Relaxed structures: MgZn3Se2Te2

The amount of P in MgZn3Se2Te2 was varied, by putting it in place of one Te atom (next to 2 Mg and 2 Zn) in cells of 48, 32 and 16 atoms. In each cell the atoms and the lattice relaxed.

MgZn3Se2Te2 (Cm), relaxed in r2SCAN:
{"group": "Cm", "cell": {"a": 14.067, "b": 4.212, "c": 7.318, "beta": 99.85}, "sites": [["Mg", "2a", 0.3628, 0, 0.1224], ["Se", "2a", 0.179, 0, 0.059], ["Se", "2a", 0.1906, 0.5, 0.5636], ["Te", "2a", 0.4396, 0, 0.8057], ["Te", "2a", 0.4447, 0.5, 0.323], ["Zn", "2a", 0.13, 0.5, 0.8722], ["Zn", "2a", 0.1347, 0, 0.3821], ["Zn", "2a", 0.3686, 0.5, 0.6221]]}

MgZn3Se2Te2 (Cm), relaxed in PBEsol:
{"group": "Cm", "cell": {"a": 13.999, "b": 4.181, "c": 7.267, "beta": 99.79}, "sites": [["Mg", "2a", 0.3622, 0, 0.1224], ["Se", "2a", 0.1777, 0, 0.0584], ["Se", "2a", 0.1908, 0.5, 0.5636], ["Te", "2a", 0.4399, 0, 0.8053], ["Te", "2a", 0.4456, 0.5, 0.3241], ["Zn", "2a", 0.13, 0.5, 0.8716], ["Zn", "2a", 0.1352, 0, 0.3825], ["Zn", "2a", 0.3686, 0.5, 0.6221]]}

MgZn3Se2Te2 (Cm), relaxed in r2SCAN+D3(BJ)-ATM:
{"group": "Cm", "cell": {"a": 14.01, "b": 4.192, "c": 7.282, "beta": 99.84}, "sites": [["Mg", "2a", 0.3626, 0, 0.1224], ["Se", "2a", 0.1789, 0, 0.0589], ["Se", "2a", 0.1905, 0.5, 0.5636], ["Te", "2a", 0.4397, 0, 0.8059], ["Te", "2a", 0.4448, 0.5, 0.3229], ["Zn", "2a", 0.1301, 0.5, 0.8721], ["Zn", "2a", 0.1349, 0, 0.3822], ["Zn", "2a", 0.3685, 0.5, 0.6221]]}

P substituting for Te (next to 2 Mg and 2 Zn) in MgZn3Se2Te2 (Cm), 8.33% P, relaxed in r2SCAN:
48
Lattice="5.7807 6.2448 7.2109 5.7807 -6.2448 7.2109 8.271 6.2448 -7.1481" pbc="T T T"
Zn 9.378 6.245 -4.431
Se 10.221 4.184 -3.104
Se 10.221 8.306 -3.104
Te 6.445 4.193 -1.388
Zn 9.037 4.136 -0.88
Se 2.388 0 0.453
Se 9.518 2.068 0.488
Se 9.469 6.245 0.464
Mg 4.88 0 0.915
Mg 4.938 4.172 0.875
Mg 11.963 6.245 0.905
Mg 12.022 1.867 1.049
Mg 12.022 10.622 1.049
Te 5.858 2.088 2.348
P 12.883 0 2.402
Te 12.873 4.131 2.365
Te 12.873 8.359 2.365
Zn 8.462 -2.056 2.784
Zn 8.462 2.056 2.784
Zn 15.467 4.155 2.831
Zn 8.457 6.245 2.783
Zn 15.467 8.335 2.831
Se 9.077 0 4.091
Se 9.003 4.158 4.093
Se 16.019 6.245 4.131
Se 9.003 8.332 4.093
Zn 11.597 0 4.279
Zn 4.362 -2.082 4.475
Zn 4.362 2.082 4.475
Zn 11.428 4.154 4.514
Zn 11.428 8.336 4.514
Te 5.148 -4.154 5.849
Te 5.203 0 5.797
Te 12.226 2.052 5.823
Te 5.148 4.154 5.848
Te 12.198 6.245 5.864
Zn 7.748 -4.181 6.298
Zn 7.808 0 6.285
Zn 14.818 2.109 6.331
Zn 7.748 4.181 6.298
Zn 14.798 6.245 6.361
Se 8.22 -2.086 7.647
Se 8.22 2.086 7.647
Se 15.298 4.176 7.699
Mg 10.718 2.073 8.086
Te 11.635 0 9.572
Te 11.638 4.157 9.559
Zn 10.173 0 11.713

P substituting for Te (next to 2 Mg and 2 Zn) in MgZn3Se2Te2 (Cm), 8.33% P, relaxed in PBEsol:
48
Lattice="5.7605 6.196 7.1677 5.7605 -6.196 7.1677 8.2253 6.196 -7.0919" pbc="T T T"
Zn 9.347 6.196 -4.387
Se 10.173 4.154 -3.076
Se 10.173 8.238 -3.076
Te 6.418 4.162 -1.375
Zn 8.992 4.104 -0.87
Se 2.356 0 0.45
Se 9.461 2.055 0.489
Se 9.404 6.196 0.464
Mg 4.846 0 0.914
Mg 4.905 4.14 0.873
Mg 11.896 6.196 0.904
Mg 11.959 1.845 1.059
Mg 11.959 10.547 1.059
Te 5.848 2.071 2.343
P 12.841 0 2.412
Te 12.825 4.1 2.365
Te 12.825 8.292 2.365
Zn 8.433 -2.041 2.775
Zn 8.433 2.041 2.775
Zn 15.4 4.124 2.83
Zn 8.425 6.196 2.776
Zn 15.4 8.268 2.83
Se 9.046 0 4.074
Se 8.969 4.125 4.074
Se 15.952 6.196 4.12
Se 8.969 8.267 4.074
Zn 11.54 0 4.267
Zn 4.347 -2.066 4.445
Zn 4.347 2.066 4.445
Zn 11.38 4.122 4.496
Zn 11.38 8.27 4.496
Te 5.132 -4.117 5.813
Te 5.193 0 5.756
Te 12.179 2.034 5.792
Te 5.132 4.117 5.813
Te 12.152 6.196 5.836
Zn 7.778 0 6.247
Zn 7.716 -4.147 6.257
Zn 14.753 2.092 6.298
Zn 7.716 4.147 6.257
Zn 14.734 6.196 6.329
Se 8.168 -2.07 7.6
Se 8.168 2.07 7.6
Se 15.222 4.141 7.657
Mg 10.665 2.056 8.041
Te 11.6 0 9.528
Te 11.608 4.125 9.511
Zn 10.136 0 11.648

P substituting for Te (next to 2 Mg and 2 Zn) in MgZn3Se2Te2 (Cm), 8.33% P, relaxed in r2SCAN+D3(BJ)-ATM:
48
Lattice="5.7597 6.2133 7.1781 5.7597 -6.2133 7.1781 8.2361 6.2133 -7.1117" pbc="T T T"
Zn 9.346 6.213 -4.407
Se 10.18 4.165 -3.088
Se 10.18 8.262 -3.088
Te 6.42 4.173 -1.378
Zn 9.002 4.116 -0.874
Se 2.376 0 0.453
Se 9.479 2.059 0.488
Se 9.429 6.213 0.464
Mg 4.857 0 0.912
Mg 4.915 4.151 0.872
Mg 11.913 6.213 0.903
Mg 11.97 1.856 1.048
Mg 11.97 10.571 1.048
Te 5.839 2.077 2.337
P 12.836 0 2.395
Te 12.823 4.109 2.355
Te 12.823 8.318 2.355
Zn 8.432 -2.046 2.773
Zn 8.432 2.046 2.773
Zn 15.407 4.133 2.822
Zn 8.425 6.213 2.773
Zn 15.407 8.293 2.822
Se 9.044 0 4.075
Se 8.968 4.137 4.076
Se 15.955 6.213 4.115
Se 8.968 8.29 4.076
Zn 11.549 0 4.262
Zn 4.346 -2.071 4.453
Zn 4.346 2.071 4.453
Zn 11.383 4.132 4.496
Zn 11.383 8.294 4.496
Te 5.129 -4.132 5.825
Te 5.187 0 5.773
Te 12.18 2.04 5.8
Te 5.129 4.132 5.825
Te 12.152 6.213 5.842
Zn 7.719 -4.16 6.27
Zn 7.781 0 6.256
Zn 14.762 2.098 6.304
Zn 7.719 4.16 6.27
Zn 14.742 6.213 6.334
Se 8.186 -2.075 7.613
Se 8.186 2.075 7.613
Se 15.239 4.154 7.666
Mg 10.674 2.062 8.05
Te 11.593 0 9.53
Te 11.599 4.136 9.515
Zn 10.134 0 11.661

P substituting for Te (next to 2 Mg and 2 Zn) in MgZn3Se2Te2 (Cm), 12.5% P, relaxed in r2SCAN:
32
Lattice="-7.0414 -6.2572 -0.0097 -5.7805 2.0958 -7.1566 1.2287 -8.297 -7.0869" pbc="T T T"
Mg -6.699 -8.295 -13.391
Te -5.726 -6.181 -11.973
Zn -10.473 -8.298 -11.569
Zn -3.131 -6.196 -11.494
Se -9.627 -6.242 -10.268
Se -9.633 -10.362 -10.247
Se -2.571 -8.294 -10.211
Zn -7.219 -10.379 -9.807
Zn -7.214 -6.244 -9.838
Te -6.385 -4.123 -8.558
Te -6.418 -12.455 -8.451
Te -6.405 -8.294 -8.467
Zn -10.816 -6.239 -8.06
Zn -3.797 -8.303 -8.007
Zn -3.796 -4.158 -8.028
Se -3.408 -10.382 -6.661
Se -3.304 -6.218 -6.675
Se -10.388 -4.146 -6.737
Se -3.295 -2.072 -6.704
Mg -7.897 -4.174 -6.298
Mg -7.84 -8.519 -6.135
Mg -0.81 -6.016 -6.093
P -6.968 -10.38 -4.8
Te -6.965 -6.264 -4.834
Te -6.953 -2.074 -4.845
Zn -4.366 -6.23 -4.388
Zn -4.342 -2.093 -4.425
Se -3.755 -4.156 -3.118
Zn -1.249 -4.18 -2.93
Zn -8.424 -6.263 -2.686
Te -0.594 -2.123 -1.395
Zn -5.032 -4.142 -0.942

P substituting for Te (next to 2 Mg and 2 Zn) in MgZn3Se2Te2 (Cm), 12.5% P, relaxed in PBEsol:
32
Lattice="-7.0117 -6.2107 -0.0162 -5.763 2.0806 -7.1087 1.2174 -8.2359 -7.0331" pbc="T T T"
Mg -6.696 -8.234 -13.297
Te -5.699 -6.135 -11.886
Zn -10.423 -8.237 -11.486
Zn -3.123 -6.151 -11.408
Se -9.596 -10.281 -10.181
Se -9.591 -6.197 -10.205
Se -2.564 -8.234 -10.139
Zn -7.192 -6.195 -9.774
Zn -7.196 -10.302 -9.736
Te -6.361 -4.09 -8.504
Te -6.395 -12.366 -8.395
Te -6.38 -8.228 -8.411
Zn -3.79 -8.242 -7.958
Zn -10.78 -6.192 -8.016
Zn -3.789 -4.128 -7.977
Se -10.371 -4.113 -6.702
Se -3.301 -2.055 -6.665
Se -3.421 -10.306 -6.616
Se -3.308 -6.174 -6.636
Mg -7.882 -4.143 -6.259
Mg -7.823 -8.463 -6.092
Mg -0.82 -5.963 -6.042
P -6.926 -10.301 -4.758
Te -6.928 -6.218 -4.801
Te -6.915 -2.059 -4.807
Zn -4.347 -6.184 -4.36
Zn -4.323 -2.078 -4.395
Se -3.737 -4.125 -3.099
Zn -1.254 -4.148 -2.906
Zn -8.389 -6.219 -2.673
Te -0.588 -2.112 -1.387
Zn -5.016 -4.112 -0.945

P substituting for Te (next to 2 Mg and 2 Zn) in MgZn3Se2Te2 (Cm), 12.5% P, relaxed in r2SCAN+D3(BJ)-ATM:
32
Lattice="-7.015 -6.2277 -0.0103 -5.7596 2.0862 -7.1229 1.222 -8.2563 -7.051" pbc="T T T"
Mg -6.68 -8.255 -13.324
Te -5.704 -6.149 -11.918
Zn -10.43 -8.259 -11.513
Zn -3.121 -6.165 -11.438
Se -9.598 -10.309 -10.199
Se -2.564 -8.253 -10.162
Se -9.592 -6.213 -10.222
Zn -7.195 -10.328 -9.757
Zn -7.189 -6.213 -9.793
Te -6.362 -4.102 -8.515
Te -6.396 -12.395 -8.406
Te -6.381 -8.251 -8.423
Zn -3.783 -8.263 -7.968
Zn -10.776 -6.209 -8.024
Zn -3.783 -4.137 -7.991
Se -10.352 -4.126 -6.707
Se -3.285 -2.061 -6.673
Se -3.399 -10.332 -6.626
Se -3.294 -6.187 -6.644
Mg -7.872 -4.155 -6.268
Mg -7.816 -8.48 -6.104
Mg -0.813 -5.984 -6.06
P -6.939 -10.329 -4.776
Te -6.938 -6.235 -4.812
Te -6.925 -2.065 -4.822
Zn -4.35 -6.201 -4.367
Zn -4.326 -2.083 -4.403
Se -3.741 -4.136 -3.103
Zn -1.248 -4.16 -2.916
Zn -8.394 -6.234 -2.673
Te -0.592 -2.114 -1.386
Zn -5.013 -4.123 -0.939

P substituting for Te (next to 2 Mg and 2 Zn) in MgZn3Se2Te2 (Cm), 25% P, relaxed in r2SCAN:
16
Lattice="-7.0133 2.0581 -0.0515 -0.0075 8.2074 0.014 1.2142 4.0905 -7.0529" pbc="T T T"
Se -3.321 6.154 -6.658
Se -3.359 10.241 -6.619
Mg -0.844 6.342 -6.095
Mg -0.871 10.061 -6.085
Te 0.065 4.093 -4.804
P 0.068 8.2 -4.738
Zn -4.358 6.163 -4.371
Zn -4.658 10.237 -4.421
Se -3.828 4.077 -3.122
Se -3.781 8.23 -3.123
Zn -1.307 8.21 -2.901
Zn -1.424 4.104 -2.683
Te -0.607 2.018 -1.368
Te -0.591 6.181 -1.355
Zn -5.029 4.129 -0.935
Zn -4.98 8.189 -0.934

P substituting for Te (next to 2 Mg and 2 Zn) in MgZn3Se2Te2 (Cm), 25% P, relaxed in PBEsol:
16
Lattice="-6.9857 2.0419 -0.0594 -0.0094 8.1366 0.0163 1.1996 4.0529 -7.0051" pbc="T T T"
Se -3.332 6.098 -6.624
Se -3.371 10.152 -6.581
Mg -0.861 6.299 -6.05
Mg -0.887 9.961 -6.046
Te 0.068 4.055 -4.772
P 0.078 8.131 -4.688
Zn -4.63 10.151 -4.391
Zn -4.346 6.108 -4.347
Se -3.811 4.039 -3.107
Se -3.768 8.16 -3.108
Zn -1.314 8.139 -2.879
Zn -1.418 4.068 -2.667
Te -0.604 1.996 -1.359
Te -0.587 6.132 -1.348
Zn -5.016 4.093 -0.94
Zn -4.968 8.119 -0.938

P substituting for Te (next to 2 Mg and 2 Zn) in MgZn3Se2Te2 (Cm), 25% P, relaxed in r2SCAN+D3(BJ)-ATM:
16
Lattice="-6.9876 2.0475 -0.0535 -0.0085 8.1617 0.0142 1.2069 4.0674 -7.0224" pbc="T T T"
Se -3.313 6.119 -6.631
Se -3.35 10.184 -6.591
Mg -0.849 6.31 -6.067
Mg -0.873 10.002 -6.062
Te 0.063 4.07 -4.786
P 0.07 8.156 -4.717
Zn -4.345 6.129 -4.354
Zn -4.638 10.181 -4.403
Se -3.815 4.053 -3.11
Se -3.768 8.185 -3.111
Zn -1.305 8.165 -2.89
Zn -1.42 4.08 -2.673
Te -0.606 2.005 -1.357
Te -0.589 6.148 -1.348
Zn -5.012 4.106 -0.933
Zn -4.963 8.143 -0.932
